Hg2Mo2NiIr3 (I4mm)

This crystal was derived from MgMoIr2 (P4/mmm) by replacing Mg by Hg, then replacing 25% of the Ir by Ni in an ordered pattern.

The geometry is from r2SCAN (500 eV cutoff) under symmetry constraints. Values from PBEsol and the machine-learned potential PET-OMat-S follow a separate relaxation.

Computing times, on virtual CPUs of a shared AMD EPYC server
Method | k-points | One run
r2SCAN | 9×9×9 | 92 s on 1 CPU
PBEsol | 9×9×9 | 82 s on 1 CPU
r2SCAN (second run) | 9×9×9 | 69 s on 1 CPU
PET-OMat-S | n/a | under 1 s on 1 CPU
One run is the wall time to compute the 8-atom cell from scratch, at fixed geometry with those k-points, plus any analysis of its bands, orbitals and charges, which differs between methods.

The properties listed below are for a state with no moment on Ni. The density of states is a broadened average over interpolated bands, and can be 20% or more from the value at the Fermi level itself.

The crystal is tetragonal (I4mm). Its primitive cell in extended XYZ format, in Å:
8
Lattice="-2.8165 2.8165 0 -2.8165 -2.8165 0 2.8165 0 7.8401" pbc="T T T"
Hg 0 0 0.038
Hg -2.816 0 0.038
Mo 0 0 3.913
Mo -2.816 0 3.913
Ni -1.408 -1.408 2.121
Ir -1.408 1.408 2.141
Ir -1.408 -1.408 5.676
Ir -1.408 1.408 5.678

Property | Method and value
Formation energy (eV/atom) | r2SCAN gives 0.030, PBEsol gives −0.010, PET-OMat-S gives 0.042
Volume per atom (Å³) | r2SCAN gives 15.55, PBEsol gives 15.26, PET-OMat-S gives 15.91
Bulk modulus (GPa) | r2SCAN gives 210, PBEsol gives 224, PET-OMat-S gives 190
Density of states within 0.4 eV of E_F (states/eV per atom) | r2SCAN gives 0.57, PBEsol gives 0.59
Shear modulus (GPa) | r2SCAN gives 80, PBEsol gives 88, PET-OMat-S gives 72
Debye temperature from elasticity (K) | r2SCAN gives 296, PBEsol gives 309, PET-OMat-S gives 282

It has no band gap in r2SCAN, and the states at the Fermi level are mainly Ir d and Mo d.

At 0 K, PBEsol finds no imaginary vibration at the zone centre. In r2SCAN it is unstable against its elements.